Computed properties of Sn2ZrTiS4Se4 (P-1)

This crystal was derived from HfZrS2Se2 (C2/m; itself made from HfSe2 by substitution) by replacing Hf by Sn, then replacing 50% of the Zr by Ti in an ordered pattern.

The geometry is from r2SCAN+D3(BJ) (VASP, 450 eV cutoff) under symmetry constraints. Values from rev-vdW-DF2 (VASP) follow a separate relaxation.

Computing times, on virtual CPUs of a shared Intel Xeon server
Method | k-points | One run
r2SCAN+D3(BJ) (VASP) | 6×6×5 | 4.2 min on 16 CPUs
rev-vdW-DF2 (VASP) | 6×6×5 | 3.6 min on 12 CPUs
OFR2 (VASP) | 6×6×5 | 3.1 min on 8 CPUs
One run is the wall time to compute the 12-atom cell from scratch, at fixed geometry with those k-points, plus any analysis of its bands, orbitals and charges, which differs between methods.

The formation energy's elemental references include the S8 molecule. The density of states is a broadened average over interpolated bands, and can be 20% or more from the value at the Fermi level itself.

data_Sn2ZrTiS4Se4
_symmetry_space_group_name_H-M 'P-1'
_symmetry_Int_Tables_number 2
_cell_length_a 7.09
_cell_length_b 7.094
_cell_length_c 7.314
_cell_angle_alpha 104.99
_cell_angle_beta 104.9
_cell_angle_gamma 117.15
loop_
_atom_site_label
_atom_site_fract_x
_atom_site_fract_y
_atom_site_fract_z
S1 0.2865 0.0472 0.8333
S2 0.2941 0.065 0.3394
Se1 0.2113 0.4745 0.1805
Se2 0.212 0.4738 0.6626
Ti1 0.5 0.5 0.5
Zr1 0.5 0.5 0
Sn1 0 0 0
Sn2 0 0 0.5

Formation energy (eV/atom): r2SCAN+D3(BJ) gives −0.958, rev-vdW-DF2 gives −0.841
Volume per atom (Å³): r2SCAN+D3(BJ) gives 23.71, rev-vdW-DF2 gives 23.52
Density of states within 0.4 eV of E_F (states/eV per atom): r2SCAN+D3(BJ) gives 0.17, rev-vdW-DF2 gives 0.27

It has no band gap in r2SCAN+D3(BJ).

Its r2SCAN+D3(BJ) energy of mixing from SnZrS2Se2 and SnTiS2Se2 in the C2/m structure is +4 meV/atom.